Relaxed structures: Mg4AuCu

One point defect at a time was put into Mg4AuCu: Au-on-Mg antisite; Mg-on-Cu antisite; Au vacancy. The perfect cell has 48 atoms. Its lattice was held, and the atoms relaxed.

Mg4AuCu (I422), relaxed in PBEsol:
{"group": "I422", "cell": {"a": 6.516, "c": 5.288}, "sites": [["Au", "2b", 0, 0, 0.5], ["Cu", "2a", 0, 0, 0], ["Mg", "8j", 0.1668, 0.3332, 0.25]]}

A neutral Au-on-Mg antisite in Mg4AuCu (I422), 48-atom cell, relaxed in r2SCAN:
48
Lattice="0 0 -10.7104 -6.5004 -6.5004 -5.3552 -6.5004 6.5004 -5.3552" pbc="T T T"
Cu -9.75 3.248 -18.737
Mg -8.685 -1.084 -17.448
Mg -10.859 1.08 -17.427
Cu -6.52 -0.005 -16.076
Au -9.756 3.235 -16.064
Cu -6.496 -6.487 -16.02
Mg -5.406 -4.344 -14.719
Mg -7.617 -2.158 -14.741
Mg -10.873 -1.122 -14.727
Mg -8.67 1.081 -14.727
Mg -5.417 2.154 -14.741
Mg -7.596 4.334 -14.713
Au -6.516 -0.006 -13.39
Cu -9.756 3.231 -13.378
Mg -5.329 4.424 -12.217
Mg -4.342 1.098 -12.071
Mg -7.593 -4.343 -12.049
Mg -5.416 -2.165 -12.049
Mg -8.671 -1.109 -12.027
Mg -2.152 -1.092 -12.028
Mg -10.835 1.066 -12.006
Mg -7.559 2.187 -12.038
Cu -6.503 0.001 -10.716
Au -9.744 3.238 -10.701
Au -3.273 3.265 -10.742
Cu -6.49 6.479 -10.707
Mg -5.408 -4.366 -9.358
Mg -7.595 -2.156 -9.379
Mg -4.349 -1.106 -9.37
Au -10.669 -0.918 -9.372
Mg -8.756 0.995 -9.372
Mg -2.195 1.106 -9.386
Mg -5.409 2.152 -9.385
Mg -7.598 4.341 -9.358
Cu -9.737 -3.246 -8.078
Au -6.513 0.006 -8.042
Au -0.079 0.043 -8.026
Cu -3.272 3.261 -8.037
Au -6.486 6.477 -8.001
Mg -7.596 -4.346 -6.694
Mg -5.418 -2.167 -6.694
Mg -2.164 -1.104 -6.685
Mg -4.354 1.086 -6.703
Mg -7.564 2.192 -6.705
Mg -5.326 4.421 -6.527
Au -3.207 3.172 -5.362
Mg -4.356 -1.099 -4.018
Mg -2.144 1.055 -4.002

A neutral Au-on-Mg antisite in Mg4AuCu (I422), 48-atom cell, relaxed in PBEsol:
48
Lattice="0 0 -10.5762 -6.5165 -6.5165 -5.2881 -6.5165 6.5165 -5.2881" pbc="T T T"
Cu -9.773 3.255 -18.503
Mg -8.717 -1.082 -17.232
Mg -10.879 1.072 -17.211
Cu -6.536 -0.004 -15.873
Au -9.779 3.242 -15.863
Cu -6.513 -6.502 -15.824
Mg -7.63 -2.166 -14.555
Mg -5.434 2.17 -14.554
Mg -5.425 -4.35 -14.536
Mg -10.895 -1.12 -14.542
Mg -8.7 1.075 -14.542
Mg -7.605 4.341 -14.53
Au -6.533 -0.004 -13.222
Cu -9.778 3.239 -13.211
Mg -5.344 4.43 -12.067
Mg -7.604 -4.346 -11.898
Mg -5.434 -2.176 -11.898
Mg -8.702 -1.104 -11.873
Mg -2.165 -1.089 -11.88
Mg -10.857 1.057 -11.852
Mg -4.348 1.093 -11.917
Mg -7.572 2.198 -11.885
Cu -6.52 0.001 -10.581
Au -9.769 3.245 -10.568
Au -3.28 3.27 -10.604
Cu -6.507 6.496 -10.571
Mg -7.609 -2.167 -9.26
Mg -4.352 -1.1 -9.253
Au -10.707 -0.933 -9.254
Mg -8.785 0.99 -9.254
Mg -2.203 1.101 -9.267
Mg -5.43 2.166 -9.266
Mg -5.424 -4.372 -9.241
Mg -7.608 4.344 -9.242
Cu -9.76 -3.255 -7.972
Au -6.529 0.006 -7.94
Au -0.071 0.042 -7.926
Cu -3.278 3.267 -7.937
Au -6.505 6.495 -7.904
Mg -7.607 -4.349 -6.61
Mg -5.436 -2.178 -6.61
Mg -2.175 -1.099 -6.602
Mg -4.357 1.083 -6.618
Mg -7.577 2.202 -6.623
Mg -5.344 4.431 -6.441
Au -3.216 3.187 -5.294
Mg -4.358 -1.094 -3.968
Mg -2.157 1.055 -3.954

A neutral Mg-on-Cu antisite in Mg4AuCu (I422), 48-atom cell, relaxed in r2SCAN:
{"group": "I422", "cell": {"a": 13.001, "c": 10.71}, "sites": [["Au", "4d", 0, 0.5, 0.25], ["Au", "4e", 0, 0, 0.2491], ["Au", "8g", 0.2488, 0.2488, 0.5], ["Cu", "2b", 0, 0, 0.5], ["Cu", "4c", 0, 0.5, 0], ["Cu", "8j", 0.2492, 0.2508, 0.75], ["Mg", "2a", 0, 0, 0], ["Mg", "16k", 0.0828, 0.1658, 0.6244], ["Mg", "16k", 0.0833, 0.3341, 0.375], ["Mg", "16k", 0.0848, 0.3344, 0.8757], ["Mg", "16k", 0.0869, 0.1744, 0.1323]]}

A neutral Mg-on-Cu antisite in Mg4AuCu (I422), 48-atom cell, relaxed in PBEsol:
{"group": "I422", "cell": {"a": 13.033, "c": 10.576}, "sites": [["Au", "4d", 0, 0.5, 0.25], ["Au", "4e", 0, 0, 0.2503], ["Au", "8g", 0.2489, 0.2489, 0.5], ["Cu", "2b", 0, 0, 0.5], ["Cu", "4c", 0, 0.5, 0], ["Cu", "8j", 0.2492, 0.2508, 0.75], ["Mg", "2a", 0, 0, 0], ["Mg", "16k", 0.0822, 0.1668, 0.6243], ["Mg", "16k", 0.0829, 0.3337, 0.3751], ["Mg", "16k", 0.0841, 0.3338, 0.8756], ["Mg", "16k", 0.0864, 0.175, 0.1326]]}

A neutral Au vacancy in Mg4AuCu (I422), 48-atom cell, relaxed in r2SCAN:
{"group": "I422", "cell": {"a": 13.001, "c": 10.71}, "sites": [["Au", "2b", 0, 0, 0.5], ["Au", "4c", 0, 0.5, 0], ["Au", "8j", 0.2497, 0.2503, 0.75], ["Cu", "4d", 0, 0.5, 0.25], ["Cu", "4e", 0, 0, 0.2537], ["Cu", "8g", 0.2474, 0.2474, 0], ["Mg", "16k", 0.0818, 0.3313, 0.125], ["Mg", "16k", 0.0821, 0.1596, 0.8743], ["Mg", "16k", 0.0839, 0.1666, 0.3755], ["Mg", "16k", 0.0847, 0.3347, 0.6245]]}

A neutral Au vacancy in Mg4AuCu (I422), 48-atom cell, relaxed in PBEsol:
{"group": "I422", "cell": {"a": 13.033, "c": 10.576}, "sites": [["Au", "2a", 0, 0, 0], ["Au", "4c", 0, 0.5, 0], ["Au", "8j", 0.2496, 0.2504, 0.25], ["Cu", "4d", 0, 0.5, 0.25], ["Cu", "4e", 0, 0, 0.2474], ["Cu", "8g", 0.2477, 0.2477, 0.5], ["Mg", "16k", 0.0814, 0.1601, 0.3746], ["Mg", "16k", 0.0816, 0.331, 0.625], ["Mg", "16k", 0.0834, 0.167, 0.8752], ["Mg", "16k", 0.0841, 0.334, 0.1244]]}
